Relaxed structures from a DFT study of interstitial Ru in Nb2O5 (C2/c)

They can include metastable forms and reference structures, such as a clean host or a free molecule. Learned potentials proposed many of the starting structures, and made any amorphous part.

A periodic cell (Nb20O50Ru, charge +1, net moment 1 μB), relaxed in HSE06:
71
Lattice="6.3972 -7.3394 0.0298 -7.8231 -2.4465 5.3619 -4.9713 -7.3394 -5.4214" pbc="T T T"
Nb -0.747 -13.543 -4.147
O -5.314 -6.775 -4.091
Nb -3.56 -11.062 -4.049
Nb -3.559 -6.152 -4.045
O -1.787 -15.044 -3.385
O -1.743 -10.145 -3.354
O 2.161 -11.96 -2.804
O -4.247 -9.54 -2.821
O -7.141 -10.064 -2.594
O -0.772 -7.604 -2.566
O -0.73 -12.605 -2.442
O -3.247 -11.901 -1.992
O 3.125 -9.438 -1.98
O -3.245 -7.012 -2.02
Nb -4.304 -13.408 -1.36
O -6.082 -12.763 -1.365
Nb -1.426 -11.006 -1.414
Nb -7.847 -8.575 -1.43
O -5.993 -7.853 -1.367
Nb 2.157 -10.953 -1.331
O 0.331 -10.34 -1.349
Nb -4.166 -8.579 -1.341
Nb -1.479 -6.106 -1.328
Nb 2.095 -6.07 -1.298
O 0.311 -5.44 -1.334
O -2.392 -14.259 -0.71
O -8.878 -11.892 -0.718
O -2.454 -9.46 -0.676
O 3.897 -6.999 -0.68
O -2.505 -4.573 -0.669
Ru -6.878 -6.139 -0.629
O -5.052 -5.224 -0.227
O -4.877 -14.918 -0.134
O -4.958 -10.044 -0.125
O 1.421 -7.611 -0.109
O 1.437 -2.715 -0.091
O -7.894 -14.397 0.105
O -7.882 -9.493 0.088
O -1.496 -7.084 0.151
O -1.518 -2.171 0.158
O -1.437 -11.904 0.25
O -3.973 -12.555 0.733
O -10.355 -10.134 0.66
O -3.987 -7.669 0.727
O 2.384 -5.235 0.704
O -4.006 -2.814 0.678
O -6.789 -11.655 1.319
Nb -8.602 -11.031 1.31
O -6.824 -6.826 1.33
Nb -2.186 -3.716 1.331
Nb -5.02 -10.992 1.381
O -0.375 -9.227 1.395
Nb -2.164 -8.62 1.38
Nb 1.43 -8.596 1.379
Nb -4.98 -6.185 1.395
Nb -8.723 -6.108 1.411
O -0.396 -4.345 1.351
O -3.174 -10.128 2.038
O -9.582 -7.671 2.025
O -3.222 -5.232 1.983
O -5.694 -9.506 2.567
O 0.705 -7.068 2.599
O -5.701 -4.646 2.561
O -2.203 -7.604 2.845
O -8.601 -5.179 2.906
O -4.717 -6.998 3.366
O -4.681 -2.117 3.391
Nb -2.9 -6.081 4.04
Nb -5.688 -3.643 4.045
Nb -2.878 -10.952 4.078
O -1.085 -10.33 4.089

A periodic cell (Nb20O50Ru), relaxed in HSE06:
71
Lattice="6.3972 -7.3394 0.0298 -7.8231 -2.4465 5.3619 -4.9713 -7.3394 -5.4214" pbc="T T T"
Nb -0.671 -13.504 -4.065
Nb -3.564 -11.069 -4.07
O -5.338 -6.822 -4.089
Nb -3.487 -6.07 -4.054
O -1.73 -15.008 -3.379
O -1.715 -10.134 -3.384
O -0.758 -7.354 -2.893
O 2.024 -11.987 -2.774
O -4.214 -9.542 -2.825
O -0.743 -12.492 -2.573
O -7.097 -10.046 -2.632
O -3.228 -11.899 -2.013
O 3.193 -9.47 -1.994
O -3.2 -7.008 -2.038
Nb -7.821 -8.53 -1.492
O -6.055 -12.744 -1.369
Nb -1.428 -10.973 -1.393
O 0.336 -10.268 -1.359
Nb -4.236 -8.518 -1.363
O -6.033 -7.871 -1.379
O 0.359 -5.446 -1.359
Nb -4.272 -13.387 -1.346
Nb 2.11 -10.965 -1.333
Nb -1.462 -6.061 -1.344
Nb 2.15 -6.061 -1.304
O -8.828 -11.941 -0.69
O -2.429 -9.451 -0.712
O -2.435 -4.564 -0.664
O -2.522 -14.374 -0.602
O 3.946 -6.998 -0.648
O -5.036 -14.87 -0.141
O -4.924 -10.025 -0.127
O -7.621 -9.749 -0.065
O 1.458 -7.588 -0.102
O -4.899 -5.105 -0.147
O 1.434 -2.753 -0.128
O -7.842 -14.419 0.095
O -1.38 -11.907 0.135
O -1.409 -7.098 0.08
O -1.445 -2.153 0.159
O -10.379 -10.257 0.556
O -3.898 -7.674 0.644
O -3.916 -12.486 0.666
O 2.441 -5.223 0.695
O -3.947 -2.757 0.68
Ru -8.718 -8.426 0.893
Nb -8.53 -11.207 1.181
O -0.356 -9.222 1.342
Nb -2.164 -8.614 1.313
O -6.636 -6.625 1.345
Nb -4.892 -6.104 1.35
Nb -8.487 -5.961 1.324
O -0.367 -4.369 1.331
Nb -2.156 -3.693 1.318
O -6.739 -11.743 1.397
Nb -4.955 -11.007 1.359
Nb 1.436 -8.584 1.377
O -3.145 -10.118 2.005
O -3.117 -5.212 2.038
O -9.819 -7.38 2.104
O -5.644 -9.527 2.576
O 0.747 -7.062 2.61
O -5.584 -4.62 2.595
O -2.139 -7.596 2.792
O -8.474 -5.142 2.915
O -4.632 -7.022 3.37
O -4.653 -2.104 3.356
O -1.086 -10.287 4.028
Nb -2.846 -6.133 4.004
Nb -2.874 -10.978 4.057
Nb -5.718 -3.597 4.06

A periodic cell (Nb20O50Ru, charge +6, net moment 2 μB), relaxed in DD-RSH-CAM:
71
Lattice="6.3972 -7.3394 0.0298 -7.8231 -2.4465 5.3619 -4.9713 -7.3394 -5.4214" pbc="T T T"
Nb -3.473 -10.971 -4.083
O -5.317 -6.762 -4.082
Nb -0.802 -13.585 -3.985
Nb -3.508 -6.425 -3.877
O -1.708 -10.114 -3.398
O -1.765 -15.041 -3.336
O 2.057 -11.805 -2.987
O -4.189 -9.489 -2.872
O -7.159 -10.06 -2.653
O -0.78 -12.507 -2.585
O -0.783 -7.571 -2.621
O -3.246 -11.907 -2.102
O 3.12 -9.409 -1.964
O -3.302 -6.961 -2.049
Nb -4.086 -13.455 -1.495
Nb -1.461 -10.982 -1.353
Nb -7.836 -8.624 -1.42
O -6.077 -7.967 -1.381
Nb -1.41 -5.994 -1.396
O 0.358 -10.38 -1.315
Nb -4.282 -8.61 -1.337
O 0.374 -5.419 -1.298
O -6.061 -12.926 -1.176
Nb 2.155 -10.849 -1.2
Nb 2.142 -6.074 -1.201
O -8.793 -11.964 -0.753
O -2.574 -14.392 -0.72
O -2.471 -9.464 -0.714
O 4.011 -6.95 -0.66
O -2.454 -4.521 -0.725
O -4.966 -10.045 -0.151
O -4.963 -5.184 -0.234
O 1.504 -2.723 -0.168
O 1.517 -7.571 -0.082
O -5.058 -14.896 -0.013
O -1.678 -12.012 0.082
O -7.879 -9.597 0.068
O -1.489 -7.038 0.066
O -1.431 -2.119 0.113
O -7.682 -14.288 0.252
O -10.362 -10.186 0.599
O -3.977 -7.659 0.647
O -3.974 -2.785 0.596
Ru -5.993 -13.478 0.705
O -4.269 -12.6 0.742
O 2.559 -5.197 0.674
Nb -2.115 -8.464 1.24
Nb -5.078 -6.178 1.206
Nb -2.011 -3.587 1.223
O -6.709 -11.789 1.346
Nb -8.557 -11.021 1.306
O -0.37 -9.224 1.272
O -6.848 -6.804 1.256
Nb -8.605 -6.167 1.308
Nb 1.388 -8.633 1.368
O -0.305 -4.297 1.352
Nb -4.883 -10.727 1.482
O -3.091 -5.208 1.933
O -3.17 -10.078 2.001
O -9.638 -7.688 1.996
O 0.694 -7.074 2.486
O -5.598 -4.698 2.488
O -5.741 -9.449 2.58
O -8.648 -5.133 2.732
O -2.133 -7.608 2.794
O -4.688 -2.153 3.302
O -4.609 -7.003 3.368
Nb -3.02 -5.959 3.614
Nb -5.668 -3.691 3.948
Nb -2.824 -10.911 4.002
O -1.039 -10.375 3.983

A periodic cell (Nb20O50Ru, charge +5, net moment 3 μB), relaxed in DD-RSH-CAM:
71
Lattice="6.3972 -7.3394 0.0298 -7.8231 -2.4465 5.3619 -4.9713 -7.3394 -5.4214" pbc="T T T"
Nb -3.488 -10.983 -4.082
O -5.304 -6.77 -4.056
Nb -0.766 -13.519 -4.02
Nb -3.498 -6.399 -3.898
O -1.733 -15.004 -3.361
O -1.718 -10.107 -3.388
O 2.065 -11.822 -2.971
O -4.187 -9.493 -2.859
O -0.77 -12.492 -2.582
O -7.156 -10.056 -2.644
O -0.778 -7.583 -2.63
O -3.237 -11.908 -2.09
O -3.281 -6.968 -2.041
O 3.128 -9.433 -1.95
Nb -4.063 -13.458 -1.469
Nb -1.447 -10.986 -1.352
Nb -7.815 -8.611 -1.418
O -6.05 -7.965 -1.363
Nb -1.413 -6.029 -1.387
O 0.369 -10.389 -1.303
Nb -4.256 -8.593 -1.337
O 0.374 -5.447 -1.302
O -6.036 -12.916 -1.167
Nb 2.167 -10.888 -1.222
Nb 2.133 -6.119 -1.207
O -8.827 -11.931 -0.76
O -2.531 -14.386 -0.71
O -2.454 -9.464 -0.711
O 3.997 -6.981 -0.657
O -2.455 -4.553 -0.712
O -4.935 -5.189 -0.205
O 1.493 -2.719 -0.155
O -4.943 -10.052 -0.146
O 1.505 -7.598 -0.084
O -5.028 -14.92 -0.013
O -1.66 -12.009 0.093
O -7.867 -9.586 0.066
O -1.473 -7.06 0.077
O -1.446 -2.174 0.125
O -7.679 -14.253 0.206
O -10.356 -10.178 0.603
O -3.964 -2.803 0.617
Ru -6.032 -13.501 0.684
O -4.244 -12.614 0.741
O -3.957 -7.664 0.664
O 2.535 -5.197 0.668
O -6.713 -11.793 1.337
Nb -8.557 -11.042 1.299
O -0.342 -9.221 1.305
Nb -2.098 -8.497 1.27
O -6.805 -6.784 1.29
Nb -8.573 -6.176 1.321
Nb -5.017 -6.166 1.25
Nb -2.059 -3.665 1.281
Nb 1.431 -8.636 1.385
O -0.315 -4.307 1.369
Nb -4.856 -10.769 1.462
O -3.158 -10.094 2.003
O -9.611 -7.69 2.001
O -3.097 -5.239 2.021
O 0.717 -7.077 2.514
O -5.609 -4.679 2.502
O -5.732 -9.488 2.581
O -8.635 -5.144 2.747
O -2.136 -7.608 2.793
O -4.671 -2.136 3.316
O -4.629 -7.028 3.398
Nb -3.035 -6.052 3.784
Nb -2.831 -10.958 4.045
O -1.048 -10.384 4.017
Nb -5.667 -3.674 3.958

A periodic cell (Nb20O50Ru, charge +4, net moment 2 μB), relaxed in DD-RSH-CAM:
71
Lattice="6.3972 -7.3394 0.0298 -7.8231 -2.4465 5.3619 -4.9713 -7.3394 -5.4214" pbc="T T T"
Nb -3.518 -11 -4.077
Nb -0.763 -13.505 -4.028
O -5.306 -6.772 -4.048
Nb -3.511 -6.355 -3.906
O -1.736 -15.01 -3.369
O -1.715 -10.102 -3.39
O 2.094 -11.851 -2.922
O -4.191 -9.508 -2.845
O -0.766 -12.489 -2.584
O -7.164 -10.071 -2.63
O -0.767 -7.585 -2.619
O -3.233 -11.905 -2.093
O -3.275 -6.971 -2.051
O 3.135 -9.435 -1.951
Nb -4.061 -13.455 -1.459
Nb -1.437 -10.973 -1.354
Nb -7.824 -8.613 -1.423
O -6.053 -7.966 -1.374
Nb -1.402 -6.031 -1.389
Nb 2.171 -10.935 -1.28
O 0.364 -10.387 -1.297
Nb -4.256 -8.577 -1.34
O 0.381 -5.449 -1.309
O -6.041 -12.897 -1.246
Nb 2.159 -6.095 -1.238
O -8.83 -11.928 -0.762
O -2.519 -14.382 -0.705
O -2.451 -9.458 -0.715
O 3.977 -6.994 -0.659
O -2.45 -4.557 -0.716
O -4.921 -5.179 -0.184
O -4.94 -10.041 -0.142
O 1.497 -7.6 -0.092
O 1.494 -2.712 -0.136
O -5.042 -14.905 -0.031
O -1.64 -12.004 0.089
O -7.868 -9.578 0.067
O -1.469 -7.059 0.072
O -1.453 -2.185 0.135
O -7.753 -14.337 0.163
Ru -6.038 -13.461 0.644
O -10.356 -10.157 0.62
O -3.949 -2.802 0.632
O -4.197 -12.599 0.738
O -3.954 -7.664 0.652
O 2.503 -5.208 0.677
O -6.722 -11.779 1.323
Nb -8.572 -11.035 1.302
O -0.342 -9.211 1.312
Nb -2.093 -8.505 1.273
O -6.784 -6.764 1.306
Nb -8.557 -6.169 1.322
Nb -4.977 -6.153 1.28
Nb -2.118 -3.702 1.303
Nb -4.839 -10.792 1.45
Nb 1.453 -8.634 1.356
O -0.34 -4.308 1.355
O -3.153 -10.091 1.994
O -9.589 -7.688 1.992
O -3.136 -5.246 2.014
O 0.736 -7.077 2.527
O -5.633 -4.663 2.515
O -5.722 -9.505 2.581
O -2.149 -7.592 2.778
O -8.625 -5.145 2.755
O -4.674 -2.134 3.334
O -4.634 -7.032 3.388
Nb -2.986 -6.072 3.891
O -1.062 -10.384 4.029
Nb -5.68 -3.663 3.967
Nb -2.849 -10.984 4.063

A periodic cell (Nb20O50Ru, charge +3, net moment 1 μB), relaxed in DD-RSH-CAM:
71
Lattice="6.3972 -7.3394 0.0298 -7.8231 -2.4465 5.3619 -4.9713 -7.3394 -5.4214" pbc="T T T"
Nb -3.429 -10.977 -4.058
O -5.345 -6.754 -4.067
Nb -3.551 -6.133 -4.066
Nb -0.749 -13.523 -4.043
O -1.78 -15.004 -3.37
O -1.74 -10.109 -3.381
O 2.183 -11.981 -2.806
O -4.222 -9.549 -2.811
O -0.781 -12.498 -2.58
O -7.177 -10.042 -2.612
O -0.766 -7.608 -2.554
O -3.251 -11.911 -1.984
O 3.173 -9.456 -2.003
O -3.227 -7.023 -2.001
O -6.067 -12.849 -1.489
Nb -1.393 -11.014 -1.374
Nb -7.861 -8.533 -1.392
Nb -4.271 -8.535 -1.36
O -6.063 -7.933 -1.39
Nb -1.482 -6.057 -1.421
O 0.333 -5.493 -1.368
Nb -4.169 -13.395 -1.281
Nb 2.173 -10.992 -1.346
O 0.373 -10.378 -1.336
Nb 2.111 -6.13 -1.296
O -2.478 -14.337 -0.719
O -8.857 -11.908 -0.688
O -2.403 -9.419 -0.672
O -2.422 -4.539 -0.719
O 3.963 -7.012 -0.644
O -4.946 -14.931 -0.138
O -4.899 -10.038 -0.1
O 1.47 -7.601 -0.098
O -4.896 -5.155 -0.132
O 1.474 -2.698 -0.117
O -7.865 -14.408 0.136
O -1.48 -11.958 0.117
O -7.892 -9.505 0.088
O -1.42 -2.152 0.133
O -1.41 -6.92 0.236
O -10.359 -10.106 0.626
O -3.974 -12.569 0.654
O -3.931 -7.679 0.664
O 2.45 -5.208 0.69
O -3.945 -2.76 0.667
Nb -2.217 -8.746 1.218
O -6.784 -11.641 1.281
Nb -8.582 -10.982 1.304
O -0.379 -9.194 1.32
O -6.756 -6.744 1.3
Nb -4.974 -6.163 1.312
Nb -8.562 -6.125 1.319
Nb -2.177 -3.567 1.286
Nb -5.016 -11.045 1.353
Nb 1.424 -8.601 1.376
O -0.325 -4.342 1.358
O -3.15 -10.122 2.025
O -9.556 -7.664 1.992
Ru -1.132 -6.039 2.024
O -3.03 -5.255 1.953
O 0.669 -6.989 2.511
O -5.636 -9.544 2.584
O -5.527 -4.646 2.57
O -2.111 -7.582 2.723
O -8.576 -5.146 2.775
O -4.694 -2.083 3.349
O -4.644 -7.025 3.383
Nb -2.882 -10.964 4.028
O -1.071 -10.382 4.001
Nb -5.682 -3.614 4.017
Nb -3.052 -6.128 4.105

A periodic cell (Nb20O50Ru, charge +2), relaxed in DD-RSH-CAM:
71
Lattice="6.3972 -7.3394 0.0298 -7.8231 -2.4465 5.3619 -4.9713 -7.3394 -5.4214" pbc="T T T"
O 1.035 -14.081 -4.064
Nb -0.76 -13.525 -4.111
Nb -3.564 -11.045 -4.038
Nb -3.551 -6.146 -4.044
O -1.739 -15.013 -3.403
O -1.744 -10.127 -3.341
O 2.164 -11.978 -2.789
O -4.231 -9.549 -2.798
O -7.158 -10.057 -2.616
O -0.79 -7.593 -2.58
O -0.744 -12.578 -2.499
O -3.241 -11.912 -1.997
O 3.129 -9.459 -1.984
O -3.258 -7.023 -2.023
Nb -4.291 -13.409 -1.363
O -6.079 -12.814 -1.364
Nb -1.456 -10.952 -1.404
Nb -7.862 -8.608 -1.424
O -6.01 -7.891 -1.367
Nb 2.163 -10.975 -1.327
O 0.323 -10.39 -1.343
Nb -4.187 -8.571 -1.335
Nb -1.483 -6.116 -1.335
Nb 2.1 -6.076 -1.28
O 0.318 -5.48 -1.329
O -2.381 -14.284 -0.719
O -8.872 -11.899 -0.708
O -2.452 -9.459 -0.67
Ru -6.873 -6.152 -0.663
O -2.514 -4.584 -0.667
O 3.934 -6.991 -0.613
O -5.045 -5.23 -0.204
O -4.857 -14.925 -0.112
O -4.941 -10.034 -0.101
O 1.448 -7.6 -0.084
O 1.461 -2.708 -0.069
O -7.911 -14.398 0.114
O -7.894 -9.505 0.084
O -1.516 -7.09 0.133
O -1.528 -2.183 0.126
O -1.462 -11.922 0.193
O -3.97 -12.55 0.725
O -10.371 -10.11 0.663
O -3.986 -7.661 0.724
O 2.425 -5.223 0.722
O -4.004 -2.801 0.677
O -6.789 -11.613 1.332
Nb -8.598 -11.029 1.315
O -6.814 -6.763 1.295
O -0.392 -4.306 1.349
Nb -2.193 -3.711 1.323
Nb -5.01 -10.983 1.39
O -0.378 -9.189 1.388
Nb -2.175 -8.599 1.388
Nb 1.419 -8.602 1.379
Nb -4.961 -6.176 1.404
Nb -8.733 -6.103 1.392
O -3.173 -10.114 2.047
O -9.599 -7.664 2.024
O -3.216 -5.225 1.996
O -5.663 -9.518 2.604
O 0.746 -7.08 2.618
O -5.681 -4.65 2.581
O -2.216 -7.593 2.841
O -8.606 -5.175 2.871
O -4.712 -7.006 3.373
O -4.677 -2.124 3.378
Nb -5.686 -3.655 4.048
Nb -2.888 -10.966 4.063
O -1.09 -10.382 4.085
Nb -2.909 -6.087 4.052

A periodic cell (Nb20O50Ru), relaxed in DD-RSH-CAM:
71
Lattice="6.3972 -7.3394 0.0298 -7.8231 -2.4465 5.3619 -4.9713 -7.3394 -5.4214" pbc="T T T"
Nb -0.673 -13.498 -4.076
Nb -3.558 -11.062 -4.066
O -5.34 -6.782 -4.083
Nb -3.478 -6.053 -4.042
O -1.727 -15.003 -3.368
O -1.71 -10.123 -3.378
O -0.774 -7.347 -2.911
O 2.041 -11.991 -2.752
O -4.194 -9.548 -2.802
O -7.113 -10.034 -2.656
O -0.758 -12.481 -2.6
O -3.231 -11.91 -2.02
O 3.185 -9.474 -1.995
O -3.207 -7.019 -2.04
Nb -7.82 -8.536 -1.497
O -6.055 -12.784 -1.374
Nb -1.434 -10.98 -1.405
O 0.335 -10.31 -1.354
Nb -4.227 -8.525 -1.353
O -6.031 -7.909 -1.385
Nb -1.465 -6.069 -1.355
O 0.359 -5.484 -1.357
Nb -4.27 -13.393 -1.343
Nb 2.116 -10.973 -1.321
Nb 2.155 -6.07 -1.297
O -8.822 -11.955 -0.68
O -2.427 -9.464 -0.706
O -2.428 -4.573 -0.66
O -2.52 -14.381 -0.605
O 3.948 -7.01 -0.641
O -5.022 -14.858 -0.118
O -4.914 -10.017 -0.103
O -7.643 -9.755 -0.09
O 1.473 -7.58 -0.077
O -4.878 -5.095 -0.123
O 1.448 -2.743 -0.107
O -7.852 -14.431 0.072
O -1.402 -11.928 0.103
O -1.427 -7.104 0.06
O -1.461 -2.165 0.135
O -10.374 -10.242 0.545
O -3.899 -7.664 0.64
O -3.922 -12.479 0.662
O 2.436 -5.212 0.688
O -3.949 -2.746 0.677
Ru -8.73 -8.418 0.884
Nb -8.528 -11.2 1.178
O -0.359 -9.186 1.343
Nb -2.171 -8.604 1.307
O -6.633 -6.586 1.342
Nb -8.494 -5.962 1.309
O -0.364 -4.329 1.334
Nb -2.159 -3.689 1.311
O -6.736 -11.706 1.391
Nb -4.946 -11.001 1.367
Nb 1.436 -8.582 1.386
Nb -4.888 -6.096 1.364
O -3.144 -10.106 2.009
O -3.111 -5.201 2.041
O -9.822 -7.376 2.116
O -5.629 -9.537 2.599
O 0.761 -7.069 2.629
O -5.564 -4.628 2.622
O -2.157 -7.59 2.773
O -8.5 -5.13 2.884
O -4.633 -7.032 3.367
O -4.654 -2.109 3.351
Nb -2.879 -10.989 4.047
O -1.086 -10.326 4.032
Nb -2.852 -6.139 3.999
Nb -5.712 -3.597 4.072

A periodic cell (Nb20O50Ru, charge +1, net moment 1 μB), relaxed in DD-RSH-CAM:
71
Lattice="6.3972 -7.3394 0.0298 -7.8231 -2.4465 5.3619 -4.9713 -7.3394 -5.4214" pbc="T T T"
Nb -0.755 -13.533 -4.144
O -5.305 -6.729 -4.096
Nb -3.559 -11.055 -4.041
Nb -3.553 -6.146 -4.037
O -1.795 -15.04 -3.373
O -1.743 -10.134 -3.349
O 2.177 -11.97 -2.78
O -4.236 -9.545 -2.798
O -7.158 -10.058 -2.615
O -0.787 -7.595 -2.589
O -0.749 -12.594 -2.44
O -3.252 -11.909 -1.996
O 3.122 -9.455 -1.986
O -3.246 -7.021 -2.026
Nb -4.295 -13.415 -1.352
O -6.079 -12.803 -1.365
Nb -1.434 -11.003 -1.424
Nb -7.855 -8.588 -1.44
O -6.006 -7.883 -1.365
Nb 2.158 -10.964 -1.32
O 0.331 -10.373 -1.348
Nb -4.173 -8.578 -1.334
Nb -1.481 -6.112 -1.338
Nb 2.106 -6.078 -1.287
O 0.315 -5.483 -1.332
O -2.383 -14.275 -0.71
O -8.877 -11.904 -0.713
O -2.461 -9.464 -0.676
O 3.901 -7.017 -0.675
O -2.504 -4.585 -0.663
Ru -6.879 -6.144 -0.639
O -5.05 -5.222 -0.2
O -4.856 -14.909 -0.111
O -4.944 -10.032 -0.1
O 1.437 -7.603 -0.087
O 1.451 -2.707 -0.068
O -7.908 -14.403 0.082
O -7.897 -9.505 0.066
O -1.511 -7.092 0.126
O -1.533 -2.182 0.134
O -1.452 -11.917 0.214
O -3.967 -12.545 0.732
O -10.356 -10.125 0.654
O -3.988 -7.655 0.722
O 2.377 -5.219 0.701
O -4.008 -2.805 0.673
O -6.789 -11.615 1.32
Nb -8.607 -11.024 1.302
O -6.812 -6.78 1.326
Nb -2.19 -3.709 1.32
Nb -5.014 -10.985 1.39
O -0.376 -9.189 1.394
Nb -2.168 -8.613 1.37
Nb 1.436 -8.59 1.387
Nb -4.967 -6.177 1.406
Nb -8.722 -6.103 1.398
O -0.398 -4.308 1.35
O -3.17 -10.117 2.043
O -9.577 -7.656 2.029
O -3.22 -5.223 1.986
O -5.675 -9.516 2.591
O 0.719 -7.077 2.623
O -5.684 -4.655 2.585
O -2.217 -7.595 2.821
O -8.614 -5.171 2.878
O -4.717 -7.009 3.362
O -4.685 -2.132 3.385
Nb -2.902 -6.089 4.035
Nb -2.885 -10.959 4.068
O -1.087 -10.373 4.088
Nb -5.685 -3.653 4.054

A periodic cell (Nb20O50Ru, charge +3, net moment 1 μB), relaxed in HSE06:
71
Lattice="6.3972 -7.3394 0.0298 -7.8231 -2.4465 5.3619 -4.9713 -7.3394 -5.4214" pbc="T T T"
Nb -3.52 -11.025 -4.092
Nb -0.742 -13.505 -4.031
O -5.313 -6.775 -4.032
Nb -3.503 -6.286 -3.958
O -1.729 -15.017 -3.386
O -1.732 -10.108 -3.388
O 2.11 -11.813 -2.958
O -4.212 -9.504 -2.857
O -0.756 -12.486 -2.564
O -7.139 -10.072 -2.615
O -0.765 -7.586 -2.582
O -3.23 -11.89 -2.068
O -3.268 -6.955 -2.051
O 3.141 -9.433 -1.958
Nb -4.06 -13.453 -1.445
Nb -7.807 -8.588 -1.411
Nb -4.23 -8.552 -1.36
O -6.038 -7.929 -1.367
Nb -1.405 -6.05 -1.356
O -6.012 -12.812 -1.3
Nb -1.418 -10.974 -1.35
Nb 2.177 -10.94 -1.279
O 0.374 -10.344 -1.305
Nb 2.165 -6.081 -1.283
O 0.377 -5.422 -1.317
O -8.837 -11.896 -0.773
O -2.463 -14.365 -0.719
O -2.45 -9.447 -0.713
O -2.458 -4.548 -0.716
O 3.979 -6.969 -0.648
O -4.945 -10.065 -0.159
O -4.933 -5.19 -0.207
O 1.479 -2.708 -0.151
O -5.01 -14.942 -0.099
O 1.483 -7.606 -0.121
O -1.56 -11.985 0.12
O -7.859 -9.549 0.089
O -1.46 -7.062 0.102
O -1.449 -2.178 0.136
O -7.779 -14.322 0.179
Ru -5.979 -13.374 0.612
O -10.366 -10.146 0.62
O -3.95 -2.805 0.635
O -4.059 -12.602 0.711
O -3.947 -7.676 0.667
O 2.487 -5.209 0.693
Nb -8.618 -11.016 1.313
O -0.347 -9.235 1.33
Nb -2.127 -8.569 1.326
Nb 1.449 -8.624 1.347
O -6.754 -6.801 1.32
Nb -8.524 -6.169 1.336
Nb -4.951 -6.156 1.288
Nb -2.118 -3.711 1.315
O -6.78 -11.709 1.353
Nb -4.911 -10.904 1.394
O -0.342 -4.346 1.354
O -3.162 -10.107 2.001
O -9.582 -7.683 1.971
O -3.15 -5.242 1.999
O 0.741 -7.064 2.513
O -5.66 -4.636 2.488
O -5.685 -9.489 2.557
O -2.14 -7.587 2.807
O -8.584 -5.157 2.792
O -4.669 -2.118 3.339
O -4.631 -7 3.39
O -1.067 -10.338 4.031
Nb -2.945 -6.063 3.955
Nb -5.681 -3.646 3.955
Nb -2.855 -10.968 4.051

A periodic cell (Nb20O50Ru, charge +4, atomic moments summing to 1.9 μB), relaxed in r2SCAN:
71
Lattice="6.3972 -7.3394 0.0298 -7.8231 -2.4465 5.3619 -4.9713 -7.3394 -5.4214" pbc="T T T"
Nb -3.535 -11.007 -4.1
O -5.328 -6.896 -4.064
Nb -0.765 -13.534 -3.999
Nb -3.527 -6.373 -3.933
O -1.757 -15.066 -3.373
O -1.718 -10.142 -3.402
O 2.042 -11.868 -2.979
O -4.24 -9.479 -2.937
O -0.725 -12.512 -2.496
O -7.103 -10.103 -2.526
O -0.732 -7.6 -2.514
O -3.222 -11.856 -2.078
O 3.151 -9.4 -1.953
O -3.264 -6.936 -2.02
Nb -4.069 -13.444 -1.497
Nb -7.8 -8.594 -1.391
Nb -4.272 -8.559 -1.359
O -6.05 -7.81 -1.375
Nb -1.386 -6.006 -1.368
O -6.01 -12.782 -1.298
Nb -1.414 -10.949 -1.337
Nb 2.157 -10.924 -1.293
O 0.372 -10.237 -1.313
Nb 2.138 -6.081 -1.265
O 0.378 -5.297 -1.311
O -8.832 -11.873 -0.759
O -2.505 -14.352 -0.699
O -2.453 -9.41 -0.723
O 3.969 -6.965 -0.666
O -2.453 -4.517 -0.708
O -4.983 -5.21 -0.285
O -4.993 -10.084 -0.245
O 1.44 -7.631 -0.182
O 1.445 -2.735 -0.232
O -5.057 -14.957 -0.135
O -7.787 -14.363 0.218
O -1.588 -11.967 0.178
O -7.811 -9.541 0.169
O -1.406 -7.022 0.17
O -1.397 -2.163 0.237
Ru -6.059 -13.477 0.598
O -10.342 -10.206 0.621
O -4.172 -12.631 0.734
O -3.946 -7.715 0.67
O 2.493 -5.245 0.696
O -3.937 -2.848 0.652
Nb -8.554 -11.034 1.333
O -0.35 -9.372 1.319
Nb 1.427 -8.662 1.337
Nb -2.066 -8.503 1.301
O -6.795 -6.898 1.305
Nb -8.55 -6.171 1.34
Nb -5.006 -6.177 1.254
Nb -2.094 -3.721 1.333
O -6.717 -11.83 1.35
Nb -4.835 -10.792 1.426
O -0.334 -4.456 1.375
O -3.124 -10.124 1.992
O -9.606 -7.712 1.982
O -3.163 -5.279 1.981
O 0.683 -7.07 2.433
O -5.69 -4.639 2.416
O -5.786 -9.477 2.49
O -2.089 -7.623 2.89
O -8.571 -5.163 2.854
O -4.648 -7.003 3.367
O -4.664 -2.094 3.35
Nb -2.963 -6.047 3.906
Nb -5.695 -3.654 3.94
O -1.054 -10.237 4.044
Nb -2.825 -10.97 4.093
